Relaxed structures: Ag2CO3

In Ag2CO3, one Ag atom in 12 was replaced by Ti or Mo. All runs used one cell of 36 atoms, in which the atoms and the lattice relaxed.

Mo substituting for Ag in Ag2CO3 (P21/m), 1 in 12, spin-polarized, relaxed in r2SCAN:
36
Lattice="-3.4966 -0.0401 4.9897 6.0977 -0.0363 4.7015 -0.0002 9.7216 -0.0754" pbc="T T T"
O -0.034 2.477 0.275
Ag 0.8 9.158 0.889
Mo 0.479 5.556 1.018
C 0.47 2.517 1.455
O 0.644 3.68 2.025
O 0.8 1.457 2.076
O 2.067 6.101 2.621
O -0.826 6.217 2.715
O 2.179 8.33 2.652
O -1.007 8.434 2.832
C 2.381 7.201 3.233
C -0.67 7.323 3.372
Ag 2.292 0.542 3.817
Ag 2.13 4.053 3.822
Ag -0.946 0.666 3.946
Ag -1.448 4.144 4.019
O 2.895 7.155 4.408
O -0.173 7.285 4.557
O 2.878 2.282 4.997
O -0.254 2.38 5.082
Ag 0.319 5.429 5.705
Ag 3.673 8.862 5.654
Ag 3.516 5.417 5.754
Ag 0.539 9.004 5.793
C 3.371 2.272 6.195
C 0.227 2.381 6.275
O 3.675 1.161 6.761
O 3.541 3.385 6.808
O 0.498 1.289 6.892
O 0.435 3.515 6.859
O 1.978 6.203 7.595
O 1.932 8.413 7.746
C 2.19 7.269 8.261
Ag 1.651 4.164 8.723
Ag 1.927 0.682 8.776
O 2.687 7.211 9.477

Mo substituting for Ag in Ag2CO3 (P21/m), 1 in 12, spin-polarized, relaxed in PBEsol:
36
Lattice="-3.5236 -0.0323 5.0517 5.9242 -0.0969 4.6048 -0.0693 9.6923 -0.1099" pbc="T T T"
O -0.203 2.488 0.253
Ag 0.777 9.163 0.812
Mo 0.503 5.575 1.011
C 0.374 2.536 1.411
O 0.611 3.707 1.948
O 0.705 1.479 2.036
O 1.939 6.005 2.572
O -0.82 6.218 2.623
O 2.024 8.243 2.591
O -1.077 8.431 2.798
C 2.26 7.126 3.175
C -0.697 7.32 3.312
Ag 2.126 0.483 3.782
Ag 1.977 4.001 3.816
Ag -1.028 0.664 3.956
Ag -1.606 4.174 4.073
O 2.82 7.076 4.329
O -0.192 7.256 4.497
O -3.42 7.207 4.828
O 2.635 2.227 4.957
O -0.428 2.361 5.113
Ag 3.479 8.828 5.539
Ag 0.19 5.366 5.678
Ag 3.346 5.355 5.709
Ag 0.359 8.99 5.727
C 3.173 2.217 6.14
C 0.071 2.341 6.303
O 3.454 1.102 6.718
O 3.411 3.338 6.726
O 0.329 1.231 6.911
O 0.306 3.467 6.896
O 1.748 6.073 7.579
O 1.739 8.296 7.683
C 1.987 7.163 8.222
Ag 1.703 0.575 8.761
Ag 1.465 4.152 8.752
